Relaxed structures: YGaO3

In YGaO3, one Ga atom in 6 was replaced by Cd, Sn or Pb. All runs used one cell of 30 atoms, in which the atoms and the lattice relaxed.

YGaO3 (P63cm), relaxed in r2SCAN (our DFT code):
{"group": "P6_3cm", "cell": {"a": 6.052, "c": 11.623}, "sites": [["Ga", "6c", 0, 0.3343, 0.274], ["O", "2a", 0, 0, 0.2954], ["O", "4b", "1/3", "2/3", 0.2563], ["O", "6c", 0, 0.307, 0.1121], ["O", "6c", 0, 0.3591, 0.435], ["Y", "2a", 0, 0, 0.4997], ["Y", "4b", "1/3", "2/3", 0.0405]]}

YGaO3 (P63cm), relaxed in r2SCAN+rVV10 (our DFT code):
{"group": "P6_3cm", "cell": {"a": 6.031, "c": 11.613}, "sites": [["Ga", "6c", 0, 0.3343, 0.274], ["O", "2a", 0, 0, 0.2954], ["O", "4b", "1/3", "2/3", 0.2562], ["O", "6c", 0, 0.3063, 0.1122], ["O", "6c", 0, 0.3598, 0.4349], ["Y", "2a", 0, 0, 0.4994], ["Y", "4b", "1/3", "2/3", 0.0407]]}

Cd substituting for Ga in YGaO3 (P63cm), 1 in 6, spin-polarized, relaxed in r2SCAN (our DFT code):
30
Lattice="6.1022 0 -0.0177 -3.0511 5.2899 0.0088 -0.0339 0 11.7195" pbc="T T T"
Y 3.087 1.792 0.429
Y 0.036 3.498 0.438
O 1.919 0 1.16
O -0.924 1.606 1.27
O 2.127 3.684 1.261
O 3.149 1.949 2.939
O 0.098 3.341 2.948
Cd 2.026 0 3.214
Ga -1.028 1.767 3.215
Ga 2.023 3.523 3.206
O 5.866 0 3.499
O 4.975 1.919 5.121
O 1.924 3.371 5.13
O 2.136 0 5.258
Y 6.033 0 5.877
Y 3.025 1.785 6.37
Y -0.026 3.505 6.379
O 4.193 0 7.184
O 0.905 1.62 7.198
O 3.956 3.67 7.19
O 3.027 1.767 8.857
O -0.024 3.523 8.866
Ga 4.033 0 9.059
Ga 0.997 1.762 9.071
Ga -2.055 3.528 9.079
O -0.027 0 9.321
O 3.887 0 10.921
O 1.078 1.896 10.934
O -1.973 3.393 10.943
Y 6.064 0 11.668

Cd substituting for Ga in YGaO3 (P63cm), 1 in 6, spin-polarized, relaxed in PBEsol (our DFT code):
30
Lattice="6.0844 0 -0.0179 -3.0422 5.2753 0.0089 -0.0343 0 11.6867" pbc="T T T"
Y 3.077 1.786 0.437
Y 0.035 3.49 0.446
O 1.911 0 1.156
O 2.123 3.676 1.249
O -0.919 1.6 1.258
O 3.136 1.938 2.913
O 0.093 3.338 2.922
Cd 2.018 0 3.206
Ga -1.026 1.762 3.208
Ga 2.017 3.513 3.199
O 5.856 0 3.502
O 4.958 1.915 5.115
O 1.916 3.361 5.124
O 2.131 0 5.247
Y 6.018 0 5.858
Y 3.015 1.777 6.352
Y -0.027 3.498 6.361
O 4.183 0 7.154
O 0.901 1.614 7.168
O 3.943 3.661 7.159
O 3.018 1.762 8.82
O -0.024 3.513 8.829
Ga 4.022 0 9.036
Ga 0.993 1.758 9.046
Ga -2.049 3.517 9.055
O -0.028 0 9.305
O 3.874 0 10.902
O 1.076 1.893 10.915
O -1.966 3.382 10.923
Y 6.049 0 11.637

Cd substituting for Ga in YGaO3 (P63cm), 1 in 6, spin-polarized, relaxed in r2SCAN+rVV10 (our DFT code):
30
Lattice="6.0809 0 -0.0176 -3.0405 5.2718 0.0088 -0.0336 0 11.7048" pbc="T T T"
Y 3.076 1.786 0.432
Y 0.036 3.486 0.44
O 1.908 0 1.162
O -0.918 1.597 1.27
O 2.122 3.675 1.261
O 3.137 1.94 2.935
O 0.096 3.332 2.944
Cd 2.018 0 3.21
Ga -1.024 1.761 3.211
Ga 2.016 3.511 3.202
O 5.847 0 3.495
O 4.955 1.916 5.113
O 1.915 3.356 5.122
O 2.133 0 5.249
Y 6.012 0 5.866
Y 3.015 1.779 6.363
Y -0.025 3.493 6.371
O 4.182 0 7.175
O 0.901 1.61 7.189
O 3.941 3.662 7.18
O 3.017 1.762 8.846
O -0.023 3.51 8.855
Ga 4.019 0 9.048
Ga 0.993 1.756 9.059
Ga -2.047 3.516 9.068
O 6.053 0 9.291
O 3.87 0 10.908
O 1.077 1.892 10.92
O -1.964 3.38 10.929
Y 6.043 0 11.65

Cd substituting for Ga in YGaO3 (P63cm), 1 in 6, spin-polarized, relaxed in HSE06 (VASP):
30
Lattice="6.1029 0 -0.0181 -3.0515 5.2888 0.009 -0.0347 0 11.6952" pbc="T T T"
Y 3.091 1.796 0.421
Y 0.039 3.493 0.43
O 1.925 0 1.148
O -0.926 1.611 1.261
O 2.125 3.678 1.252
O 3.145 1.94 2.936
O 0.093 3.349 2.945
Cd 2.027 0 3.206
Ga -1.028 1.766 3.207
Ga 2.024 3.523 3.198
O 5.878 0 3.492
O 4.977 1.915 5.115
O 1.925 3.374 5.124
O 2.13 0 5.257
Y 6.03 0 5.872
Y 3.025 1.788 6.358
Y -0.026 3.501 6.367
O 4.187 0 7.162
O 0.907 1.624 7.178
O 3.958 3.665 7.169
O 3.026 1.767 8.839
O -0.025 3.522 8.848
Ga 4.032 0 9.039
Ga 0.996 1.761 9.052
Ga -2.055 3.528 9.061
O 6.074 0 9.286
O 3.889 0 10.902
O 1.077 1.892 10.917
O -1.975 3.397 10.926
Y 6.058 0 11.645

Sn substituting for Ga in YGaO3 (P63cm), 1 in 6, relaxed in r2SCAN (our DFT code):
30
Lattice="6.0977 0 -0.0163 -3.0488 5.2778 0.0082 -0.0313 0 11.7869" pbc="T T T"
Y 3.083 1.784 0.397
Y 0.034 3.494 0.405
O 1.916 0 1.167
O -0.928 1.622 1.285
O 2.121 3.655 1.277
O 3.102 1.852 2.999
O 0.053 3.426 3.007
Sn 2.023 0 3.228
Ga -1.026 1.769 3.234
Ga 2.023 3.509 3.226
O 5.961 0 3.489
O 4.976 1.904 5.148
O 1.927 3.374 5.157
O 2.14 0 5.279
Y 6.032 0 5.934
Y 3.022 1.777 6.42
Y -0.027 3.501 6.428
O 4.199 0 7.233
O 0.905 1.62 7.244
O 3.954 3.658 7.236
O 3.023 1.758 8.911
O -0.026 3.52 8.919
Ga 4.034 0 9.111
Ga 0.995 1.757 9.119
Ga -2.054 3.521 9.127
O -0.021 0 9.375
O 3.898 0 10.977
O 1.073 1.895 10.986
O -1.976 3.383 10.994
Y 6.063 0 11.731

Sn substituting for Ga in YGaO3 (P63cm), 1 in 6, relaxed in PBEsol (our DFT code):
30
Lattice="6.0817 0 -0.0165 -3.0408 5.265 0.0082 -0.0316 0 11.7575" pbc="T T T"
Y 3.075 1.78 0.404
Y 0.035 3.485 0.412
O 1.908 0 1.157
O -0.923 1.615 1.273
O 2.118 3.65 1.265
O 3.093 1.848 2.973
O 0.052 3.417 2.981
Sn 2.019 0 3.222
Ga -1.022 1.764 3.228
Ga 2.018 3.501 3.22
O 5.949 0 3.494
O 4.96 1.901 5.145
O 1.919 3.364 5.153
O 2.136 0 5.275
Y 6.016 0 5.917
Y 3.014 1.773 6.408
Y -0.027 3.492 6.417
O 4.189 0 7.205
O 0.901 1.613 7.216
O 3.941 3.652 7.208
O 3.015 1.755 8.875
O -0.026 3.51 8.883
Ga 4.023 0 9.09
Ga 0.992 1.753 9.098
Ga -2.049 3.512 9.106
O -0.023 0 9.362
O 3.883 0 10.96
O 1.072 1.892 10.97
O -1.969 3.373 10.978
Y 6.047 0 11.701

Sn substituting for Ga in YGaO3 (P63cm), 1 in 6, relaxed in r2SCAN+rVV10 (our DFT code):
30
Lattice="6.078 0 -0.0166 -3.039 5.2602 0.0083 -0.0319 0 11.7702" pbc="T T T"
Y 3.073 1.778 0.399
Y 0.034 3.482 0.407
O 1.905 0 1.167
O -0.922 1.613 1.284
O 2.117 3.647 1.276
O 3.092 1.845 2.992
O 0.053 3.416 3.001
Sn 2.015 0 3.223
Ga -1.022 1.764 3.23
Ga 2.017 3.497 3.221
O 5.941 0 3.486
O 4.956 1.901 5.14
O 1.917 3.359 5.148
O 2.137 0 5.269
Y 6.012 0 5.921
Y 3.012 1.771 6.411
Y -0.027 3.489 6.419
O 4.188 0 7.222
O 0.9 1.61 7.234
O 3.939 3.65 7.225
O 3.013 1.753 8.898
O -0.026 3.507 8.906
Ga 4.021 0 9.098
Ga 0.991 1.751 9.106
Ga -2.048 3.509 9.114
O -0.023 0 9.361
O 3.88 0 10.962
O 1.072 1.891 10.971
O -1.967 3.37 10.979
Y 6.043 0 11.712

Sn substituting for Ga in YGaO3 (P63cm), 1 in 6, relaxed in HSE06 (VASP):
30
Lattice="6.0964 0 -0.016 -3.0482 5.2732 0.008 -0.0307 0 11.7676" pbc="T T T"
Y 3.082 1.782 0.389
Y 0.034 3.492 0.397
O 1.919 0 1.16
O -0.931 1.629 1.275
O 2.117 3.645 1.267
O 3.099 1.841 3.001
O 0.051 3.432 3.009
Sn 2.018 0 3.222
Ga -1.024 1.769 3.23
Ga 2.024 3.504 3.222
O 5.963 0 3.482
O 4.979 1.897 5.149
O 1.93 3.376 5.157
O 2.136 0 5.272
Y 6.033 0 5.932
Y 3.022 1.775 6.405
Y -0.026 3.498 6.413
O 4.195 0 7.217
O 0.908 1.624 7.228
O 3.956 3.649 7.22
O 3.023 1.756 8.897
O -0.026 3.517 8.905
Ga 4.034 0 9.095
Ga 0.995 1.755 9.103
Ga -2.053 3.518 9.111
O -0.021 0 9.362
O 3.904 0 10.963
O 1.071 1.89 10.971
O -1.977 3.383 10.979
Y 6.063 0 11.719

Pb substituting for Ga in YGaO3 (P63cm), 1 in 6, spin-polarized, relaxed in r2SCAN (our DFT code):
30
Lattice="6.1177 0 -0.0329 -3.0589 5.2992 0.0164 -0.063 0 11.8528" pbc="T T T"
Y 3.118 1.807 0.379
Y 0.059 3.492 0.395
O 1.954 0 1.077
O -0.918 1.606 1.274
O 2.141 3.694 1.258
O 3.181 1.992 2.954
O 0.122 3.307 2.97
Pb 2.025 0 3.249
Ga 2.024 3.525 3.237
Ga -1.035 1.774 3.253
O 5.809 0 3.545
O 4.964 1.933 5.173
O 1.905 3.366 5.19
O 2.101 0 5.414
Y 6.001 0 5.968
Y 3.003 1.795 6.481
Y -0.056 3.504 6.497
O 4.187 0 7.275
O 0.874 1.627 7.3
O 3.933 3.672 7.284
O 3.007 1.764 8.952
O -0.052 3.535 8.968
Ga 4.019 0 9.152
Ga 0.976 1.76 9.171
Ga -2.083 3.539 9.187
O -0.042 0 9.426
O 3.891 0 11.011
O 1.057 1.907 11.033
O -2.002 3.392 11.049
Y 6.054 0 11.755

Pb substituting for Ga in YGaO3 (P63cm), 1 in 6, spin-polarized, relaxed in PBEsol (our DFT code):
30
Lattice="6.1002 0 -0.0332 -3.0501 5.284 0.0166 -0.0637 0 11.8226" pbc="T T T"
Y 3.108 1.8 0.385
Y 0.058 3.484 0.402
O 1.947 0 1.066
O 2.138 3.685 1.25
O -0.912 1.599 1.267
O 3.165 1.974 2.927
O 0.115 3.31 2.944
Pb 2.017 0 3.242
Ga -1.031 1.77 3.247
Ga 2.019 3.514 3.231
O 5.808 0 3.55
O 4.946 1.928 5.166
O 1.896 3.356 5.182
O 2.095 0 5.409
Y 5.986 0 5.953
Y 2.992 1.787 6.466
Y -0.058 3.497 6.482
O 4.177 0 7.247
O 0.869 1.622 7.271
O 3.92 3.662 7.255
O 2.998 1.759 8.916
O -0.052 3.525 8.932
Ga 4.008 0 9.131
Ga 0.971 1.757 9.149
Ga -2.079 3.527 9.166
O -0.043 0 9.411
O 3.878 0 10.995
O 1.054 1.905 11.016
O -1.996 3.379 11.033
Y -0.061 0 11.759

Pb substituting for Ga in YGaO3 (P63cm), 1 in 6, spin-polarized, relaxed in r2SCAN+rVV10 (our DFT code):
30
Lattice="6.0965 0 -0.0333 -3.0482 5.2816 0.0167 -0.0637 0 11.8364" pbc="T T T"
Y 3.107 1.801 0.382
Y 0.059 3.481 0.398
O 1.944 0 1.078
O -0.911 1.596 1.275
O 2.137 3.686 1.258
O 3.168 1.983 2.947
O 0.12 3.299 2.963
Pb 2.015 0 3.245
Ga -1.032 1.769 3.249
Ga 2.017 3.513 3.232
O 5.788 0 3.542
O 4.943 1.931 5.164
O 1.895 3.351 5.18
O 2.098 0 5.405
Y 5.98 0 5.956
Y 2.993 1.789 6.471
Y -0.056 3.493 6.488
O 4.175 0 7.265
O 0.869 1.617 7.289
O 3.917 3.664 7.273
O 2.997 1.759 8.939
O -0.051 3.523 8.956
Ga 4.005 0 9.14
Ga 0.972 1.755 9.158
Ga -2.077 3.527 9.175
O -0.043 0 9.412
O 3.872 0 10.997
O 1.055 1.903 11.018
O -1.993 3.379 11.035
Y -0.063 0 11.769

Pb substituting for Ga in YGaO3 (P63cm), 1 in 6, spin-polarized, relaxed in HSE06 (VASP):
30
Lattice="6.1155 0 -0.0315 -3.0577 5.2949 0.0158 -0.0604 0 11.8263" pbc="T T T"
Y 3.116 1.805 0.373
Y 0.058 3.49 0.389
O 1.955 0 1.08
O 2.136 3.683 1.248
O -0.921 1.612 1.263
O 3.176 1.982 2.957
O 0.118 3.312 2.973
Pb 2.025 0 3.241
Ga -1.034 1.773 3.246
Ga 2.024 3.522 3.23
O 5.819 0 3.534
O 4.968 1.925 5.171
O 1.91 3.37 5.186
O 2.1 0 5.396
Y 6.002 0 5.962
Y 3.004 1.793 6.461
Y -0.054 3.501 6.477
O 4.183 0 7.254
O 0.879 1.631 7.278
O 3.936 3.664 7.262
O 3.007 1.762 8.932
O -0.05 3.533 8.948
Ga 4.019 0 9.132
Ga 0.977 1.759 9.15
Ga -2.081 3.536 9.166
O -0.04 0 9.407
O 3.897 0 10.993
O 1.056 1.902 11.013
O -2.002 3.393 11.029
Y 6.053 0 11.737
